Crystal record: Sm3MnGaS7 (P63)

The starting structure is Materials Project mp-1191873.

Method
VASP relaxed the atoms and the lattice in PBE, with PBE PAW potentials (S, Mn_pv, Ga_d, Sm_3), a 520 eV cutoff, Gaussian smearing of 0.05 eV and 3×3×4 k-points along the computed cell's own vectors. The spins are collinear and spin–orbit coupling is left out, so no moment has an orbital part. An atom's moment is the part within a sphere round it, so the atoms' moments needn't add up to the cell's. In a test, such moments on V to Ni lay typically 0.2 to 0.4 μB from measured ordered moments. In a test, a search of spin orders like the one below ended with antiparallel spins for three in four known antiferromagnets, and with parallel ones for seven in eight ferromagnets.

Computing times, on virtual CPUs of a shared Intel Xeon server
Method | k-points | Work | Runs | Total CPU time
PBE (VASP) | 3×3×4 | 1 cell of 24 atoms, relaxed | 7 | 3.7 h
A total includes any relaxation, mostly from another method's geometry, and further runs for band edges, spin states, other properties or references, whose cells and meshes can differ.

The 4f electrons of Sm are frozen in the core, as in Sm³⁺, so no computed moment includes theirs. By Hund's rules the free ion has 0.71 μB, from spin and orbit together, and a crystal's field can lower that. The PBE formation energy is against the pure elements, each relaxed by the same method. It includes the fitted corrections of Wang et al. (2021) that the Materials Project uses: −0.503 eV for each S. In a test on known compounds, such values lay typically 0.05 eV per atom from measured enthalpies, and over 0.18 in one case of ten. It doesn't show whether the crystal is stable against other compounds.

Structure
The crystal is hexagonal (P63). Its 24-atom cell in extended XYZ format, in Å:
24
Lattice="9.8829 0 0 -4.9414 8.5588 0 0 0 6.1629" pbc="T T T"
S -0.201 2.038 1.923
S -3.076 7.714 1.923
S 3.277 7.366 1.923
S 5.143 6.521 5.005
S 8.017 0.845 5.005
S 1.664 1.193 5.005
S 1.657 4.437 0.025
S -1.927 4.905 0.025
S 0.27 7.775 0.025
S 3.285 4.121 3.106
S 6.868 3.654 3.106
S 4.671 0.784 3.106
S 0 5.706 3.241
S 4.941 2.853 0.16
Mn 0 0 3.343
Mn 0 0 0.262
Ga 0 5.706 0.979
Ga 4.941 2.853 4.06
Sm -0.378 3.227 4.543
Sm -1.958 7.273 4.543
Sm 2.336 6.618 4.543
Sm 5.32 5.332 1.461
Sm 6.899 1.286 1.461
Sm 2.605 1.941 1.461

Spin moments in μB, without the 4f electrons of Sm, in the same order of atoms:
PBE: 0.01 0.01 0.01 −0.01 −0.01 −0.01 0.00 0.00 0.00 0.00 0.00 0.00 0.00 0.00 4.07 −4.07 0.00 0.00 −0.01 −0.01 −0.01 0.01 0.01 0.01

Results
Net spin moment of the 24-atom cell, without the 4f electrons of Sm: PBE gives 0.00 μB
Formation energy: PBE gives −1.839 eV/atom
Volume: PBE gives 21.72 Å³ per atom

In PBE the state given has antiparallel spins that cancel, and a gap at the computed k-points. Its spins started with sizes of 5 μB on Mn. The crystal was first relaxed from a start with parallel spins, and one other pattern of signs was then tried at that geometry. That lay 137 meV per atom of Mn below the first state, so it was relaxed in its turn and is the one given. The first had parallel spins, with a net moment of 10.00 μB for this cell. An order that wasn't tried may lie lower. The relaxation kept the symmetry of the atoms and their starting spins. Any distortions of under 0.02 Å were then averaged out.